Relaxed structures: ZnSnAl4O8

Biaxial strain was applied to ZnSnAl4O8 in the (001) plane. Positive strain is tensile. Indices refer to the conventional cell of the ordered crystal (C2/m). On the hexagonal axes of the simpler crystal in which Zn and Al aren't told apart, (001) is of the type {0001}. The atoms and the rest of the lattice relaxed, so that the only stress is the imposed one.

ZnSnAl4O8 (C2/m), -0.75% biaxial strain in the (001) plane, relaxed in PBEsol (VASP):
{"group": "C2/m", "cell": {"a": 10.01, "b": 5.974, "c": 5.825, "beta": 122.4}, "sites": [["Al", "4e", 0.25, 0.25, 0], ["Al", "4i", 0.1091, 0, 0.3481], ["O", "4i", 0.232, 0, 0.2015], ["O", "4i", 0.2402, 0, 0.7375], ["O", "8j", 0.0265, 0.2316, 0.7986], ["Sn", "2d", 0, 0.5, 0.5], ["Zn", "2b", 0, 0.5, 0]]}

ZnSnAl4O8 (C2/m), +0.75% biaxial strain in the (001) plane, relaxed in PBEsol (VASP):
{"group": "C2/m", "cell": {"a": 10.162, "b": 6.064, "c": 5.797, "beta": 123.22}, "sites": [["Al", "4e", 0.25, 0.25, 0], ["Al", "4i", 0.1083, 0, 0.3475], ["O", "4i", 0.2323, 0, 0.2064], ["O", "4i", 0.2411, 0, 0.7428], ["O", "8j", 0.0265, 0.2305, 0.7972], ["Sn", "2d", 0, 0.5, 0.5], ["Zn", "2b", 0, 0.5, 0]]}

ZnSnAl4O8 (C2/m), +1.5% biaxial strain in the (001) plane, relaxed in PBEsol (VASP):
{"group": "C2/m", "cell": {"a": 10.237, "b": 6.109, "c": 5.786, "beta": 123.65}, "sites": [["Al", "4e", 0.25, 0.25, 0], ["Al", "4i", 0.1078, 0, 0.3474], ["O", "4i", 0.2325, 0, 0.2092], ["O", "4i", 0.2414, 0, 0.7454], ["O", "8j", 0.0265, 0.23, 0.7964], ["Sn", "2d", 0, 0.5, 0.5], ["Zn", "2b", 0, 0.5, 0]]}

ZnSnAl4O8 (C2/m), +1.5% biaxial strain in the (001) plane, other dimensions held, relaxed in PBEsol (VASP):
{"group": "C2/m", "cell": {"a": 10.237, "b": 6.109, "c": 5.836, "beta": 123.19}, "sites": [["Al", "4e", 0.25, 0.25, 0], ["Al", "4i", 0.1074, 0, 0.346], ["O", "4i", 0.2324, 0, 0.2068], ["O", "4i", 0.2407, 0, 0.7424], ["O", "8j", 0.0269, 0.2308, 0.7973], ["Sn", "2d", 0, 0.5, 0.5], ["Zn", "2b", 0, 0.5, 0]]}
